Crystal record: Li12BiSb3 (Pm-3m)

Li12BiSb3 was derived from Li3Sb (Fm-3m) by replacing 25% of the Sb by Bi in an ordered pattern.

Method
The geometry is from r2SCAN (VASP, 520 eV cutoff) under symmetry constraints. Values from PBEsol (VASP) and the machine-learned potential MACE-MPA-0 follow a separate relaxation.

Computing times, on virtual CPUs of a shared Intel Xeon server
Method | k-points | One run
r2SCAN (VASP) | 4×4×4 | not given
r2SCAN (GPAW) | 4×4×4 | 4.9 min on 2 CPUs
PBEsol (VASP) | 4×4×4 | not given
HSE06@PBE (GPAW) | 2×2×2 | 68 s on 2 CPUs
MACE-MPA-0 | n/a | under 1 s on 1 CPU
One run is the wall time to compute the 16-atom cell from scratch, at fixed geometry with those k-points, plus any analysis of its bands, orbitals and charges, which differs between methods.

Spin-orbit coupling is left out of the properties listed below, though the crystal holds Bi and Sb.

Structure
The crystal is cubic (Pm-3m). Its primitive cell in POSCAR format:
Li12BiSb3
1.0
-6.5742 0 0
0 0 6.5742
0 6.5742 0
Li Bi Sb
12 1 3
Direct
0.5 0.5 0.5
0.5 0 0
0 0.5 0
0 0 0.5
0.2523 0.7477 0.7477
0.2523 0.2523 0.2523
0.7477 0.7477 0.2523
0.7477 0.2523 0.7477
0.7477 0.2523 0.2523
0.7477 0.7477 0.7477
0.2523 0.2523 0.7477
0.2523 0.7477 0.2523
0 0 0
0 0.5 0.5
0.5 0 0.5
0.5 0.5 0

Properties
Band gap (eV): r2SCAN gives 0.87, PBEsol gives 0.45
Formation energy (eV/atom): r2SCAN gives −0.725, PBEsol gives −0.632, MACE-MPA-0 gives −0.610
Volume per atom (Å³): r2SCAN gives 17.76, PBEsol gives 17.39, MACE-MPA-0 gives 17.96
Bulk modulus (GPa): PBEsol gives 33, MACE-MPA-0 gives 32
Harmonic-mean electron mass (m_e): r2SCAN gives 0.324, PBEsol gives 0.321

In r2SCAN the gap is nearly direct in this ordered cell; the valence edge is mainly Sb p and Bi p.

Stability
At 0 K, PBEsol finds no imaginary vibration at the zone centre.